Relaxed structures: NbW4Mo

One point defect at a time was put into NbW4Mo: Mo vacancy; W vacancy (next to 3 Mo, 2 Nb and 3 W); W vacancy (next to 8 W). The perfect cell has 36 atoms. Its lattice was held, and the atoms relaxed.

NbW4Mo (P3m1), relaxed in PBEsol:
{"group": "P3m1", "cell": {"a": 4.481, "c": 5.475}, "sites": [["Mo", "1b", "1/3", "2/3", 0.1662], ["Nb", "1a", 0, 0, 0.5008], ["W", "1a", 0, 0, 0.0008], ["W", "1b", "1/3", "2/3", 0.6687], ["W", "1c", "2/3", "1/3", 0.3306], ["W", "1c", "2/3", "1/3", 0.8328]]}

A neutral Mo vacancy in NbW4Mo (P3m1), 36-atom cell, relaxed in r2SCAN:
{"group": "P31m", "cell": {"a": 7.808, "c": 11.005}, "sites": [["Mo", "1a", 0, 0, 0.4173], ["Mo", "2b", "1/3", "2/3", 0.417], ["Mo", "2b", "1/3", "2/3", 0.9171], ["Nb", "3c", 0, 0.667, 0.2483], ["Nb", "3c", 0, 0.6694, 0.7507], ["W", "1a", 0, 0, 0.1624], ["W", "1a", 0, 0, 0.6658], ["W", "2b", "1/3", "2/3", 0.1655], ["W", "2b", "1/3", "2/3", 0.6659], ["W", "3c", 0, 0.3316, 0.0822], ["W", "3c", 0, 0.3332, 0.5847], ["W", "3c", 0, 0.3334, 0.3348], ["W", "3c", 0, 0.3334, 0.8366], ["W", "3c", 0, 0.6664, 0.4995], ["W", "3c", 0, 0.6707, 0.9987]]}

A neutral Mo vacancy in NbW4Mo (P3m1), 36-atom cell, relaxed in PBEsol:
{"group": "P31m", "cell": {"a": 7.761, "c": 10.95}, "sites": [["Mo", "1a", 0, 0, 0.4172], ["Mo", "2b", "1/3", "2/3", 0.417], ["Mo", "2b", "1/3", "2/3", 0.9171], ["Nb", "3c", 0, 0.6672, 0.2484], ["Nb", "3c", 0, 0.6691, 0.7509], ["W", "1a", 0, 0, 0.1625], ["W", "1a", 0, 0, 0.6662], ["W", "2b", "1/3", "2/3", 0.1657], ["W", "2b", "1/3", "2/3", 0.6661], ["W", "3c", 0, 0.3319, 0.0821], ["W", "3c", 0, 0.333, 0.5845], ["W", "3c", 0, 0.3332, 0.8363], ["W", "3c", 0, 0.3335, 0.3347], ["W", "3c", 0, 0.6664, 0.4995], ["W", "3c", 0, 0.6706, 0.9987]]}

A neutral W vacancy (next to 3 Mo, 2 Nb and 3 W) in NbW4Mo (P3m1), 36-atom cell, relaxed in r2SCAN:
{"group": "P31m", "cell": {"a": 7.808, "c": 11.005}, "sites": [["Mo", "3c", 0, 0.3301, 0.9184], ["Mo", "3c", 0, 0.3326, 0.4168], ["Nb", "1a", 0, 0, 0.2425], ["Nb", "1a", 0, 0, 0.7552], ["Nb", "2b", "1/3", "2/3", 0.2495], ["Nb", "2b", "1/3", "2/3", 0.7497], ["W", "1a", 0, 0, 0.4995], ["W", "2b", "1/3", "2/3", 0.4998], ["W", "2b", "1/3", "2/3", 0.9999], ["W", "3c", 0, 0.3321, 0.6668], ["W", "3c", 0, 0.3335, 0.1639], ["W", "3c", 0, 0.6663, 0.8362], ["W", "3c", 0, 0.6671, 0.5836], ["W", "3c", 0, 0.6679, 0.3333], ["W", "3c", 0, 0.6684, 0.0828]]}

A neutral W vacancy (next to 3 Mo, 2 Nb and 3 W) in NbW4Mo (P3m1), 36-atom cell, relaxed in PBEsol:
{"group": "P31m", "cell": {"a": 7.761, "c": 10.95}, "sites": [["Mo", "3c", 0, 0.3303, 0.9184], ["Mo", "3c", 0, 0.3328, 0.4168], ["Nb", "1a", 0, 0, 0.2431], ["Nb", "1a", 0, 0, 0.7554], ["Nb", "2b", "1/3", "2/3", 0.2496], ["Nb", "2b", "1/3", "2/3", 0.7498], ["W", "1a", 0, 0, 0.4994], ["W", "2b", "1/3", "2/3", 0.4998], ["W", "2b", "1/3", "2/3", 0.9998], ["W", "3c", 0, 0.3319, 0.667], ["W", "3c", 0, 0.3336, 0.164], ["W", "3c", 0, 0.6663, 0.8361], ["W", "3c", 0, 0.6671, 0.5835], ["W", "3c", 0, 0.668, 0.3332], ["W", "3c", 0, 0.6688, 0.0826]]}

A neutral W vacancy (next to 8 W) in NbW4Mo (P3m1), 36-atom cell, relaxed in r2SCAN:
{"group": "P31m", "cell": {"a": 7.808, "c": 11.005}, "sites": [["Mo", "3c", 0, 0.6668, 0.9158], ["Mo", "3c", 0, 0.668, 0.4186], ["Nb", "3c", 0, 0.3309, 0.7482], ["Nb", "3c", 0, 0.333, 0.2509], ["W", "1a", 0, 0, 0.0834], ["W", "1a", 0, 0, 0.338], ["W", "1a", 0, 0, 0.8346], ["W", "2b", "1/3", "2/3", 0.0835], ["W", "2b", "1/3", "2/3", 0.3347], ["W", "2b", "1/3", "2/3", 0.5835], ["W", "2b", "1/3", "2/3", 0.8342], ["W", "3c", 0, 0.329, 0.5008], ["W", "3c", 0, 0.3336, 0.9999], ["W", "3c", 0, 0.6666, 0.1653], ["W", "3c", 0, 0.6668, 0.6635]]}

A neutral W vacancy (next to 8 W) in NbW4Mo (P3m1), 36-atom cell, relaxed in PBEsol:
{"group": "P31m", "cell": {"a": 7.761, "c": 10.95}, "sites": [["Mo", "3c", 0, 0.6671, 0.9158], ["Mo", "3c", 0, 0.6678, 0.4186], ["Nb", "3c", 0, 0.3311, 0.7482], ["Nb", "3c", 0, 0.3328, 0.2511], ["W", "1a", 0, 0, 0.0834], ["W", "1a", 0, 0, 0.338], ["W", "1a", 0, 0, 0.8342], ["W", "2b", "1/3", "2/3", 0.0834], ["W", "2b", "1/3", "2/3", 0.3346], ["W", "2b", "1/3", "2/3", 0.5833], ["W", "2b", "1/3", "2/3", 0.8341], ["W", "3c", 0, 0.329, 0.5007], ["W", "3c", 0, 0.3335, 0.9998], ["W", "3c", 0, 0.6665, 0.1656], ["W", "3c", 0, 0.667, 0.6638]]}
